Crystal record: TaRuCuAg (P4mm)

This crystal was modelled from TaRuCuAl (P4mm; itself made from RuAl by substitution) by replacing Al by Ag.

How was it computed?
We optimised the atoms and lattice with plane-wave r2SCAN, keeping the symmetry. For comparison we relaxed it with PBEsol.

Computing times, on virtual CPUs of a shared Intel Xeon (Granite Rapids) server
Method | k-points | One run
r2SCAN | 12×12×6 | 2.2 min on 1 CPU
PBEsol | 12×12×6 | 65 s on 1 CPU
r2SCAN+SOC | 12×12×6 | 2 min on 4 CPUs
One run is the wall time to compute the 4-atom cell from scratch, at fixed geometry with those k-points, plus any analysis of its bands, orbitals and charges, which differs between methods.

The plasma energy is the unscreened one, from the bands' slopes on the Fermi surface, which was sampled on a fine grid of its own, and not on the k-mesh. It is not the plasmon's energy, which is shifted by transitions between bands. Among metals that have been measured, Drude fits to optical data mostly come within 10% of such values for simple and noble metals. They are up to about 40% lower for transition metals and their compounds, and lower still for strongly correlated ones. The mean over directions is a root mean square. Spin-orbit coupling can matter with Ta: in tests on metals with 5d elements, it lowered the plasma energy by 5% typically and 17% at most. The product ρλ of resistivity and mean free path follows from the Fermi surface alone, which was sampled on a fine grid of its own, and not on the k-mesh. It assumes one mean free path λ for all electrons, and gives neither ρ nor λ by itself. The smaller it is, the less resistivity a thin film's or wire's surfaces add. As a guide to real films it is rough: among metals that have been measured, fits to resistivity against thickness match it for some, and are larger for most, at times tenfold. The mean over directions is a harmonic one, and can be far from the value in any one direction: here the values in the basal plane and along c differ by a factor of up to 1.9. Spin-orbit coupling can matter with Ta: in tests on W and Pt, it raised ρλ by 10 to 25%.

Where are the atoms?
The crystal is tetragonal (P4mm). Its primitive cell in fractional coordinates:
a, b, c = 3.239, 3.239, 5.837 Å; α, β, γ = 90°, 90°, 90°
Ag 0 0 0.4773
Cu 0.5 0.5 0.2506
Ru 0.5 0.5 0.7809
Ta 0 0 0.9911

What does the calculation predict?
Method | Formation energy (eV/atom) | Volume per atom (Å³) | Drude plasma energy (mean over directions), in eV | Resistivity times mean free path, ρλ (mean over directions), in 10⁻¹⁶ Ω m²
r2SCAN | 0.070 | 15.31 | 3.17 | 15.5
PBEsol | 0.081 | 15.00 | 3.11 | 14.5

It has no band gap in r2SCAN, and the states at the Fermi level are mainly Ta d and Ru d.

What is known of its stability?
At 0 K, PBEsol finds an imaginary vibration in a supercell of 72 atoms, which may only come from too few k-points. In r2SCAN it is unstable against its elements.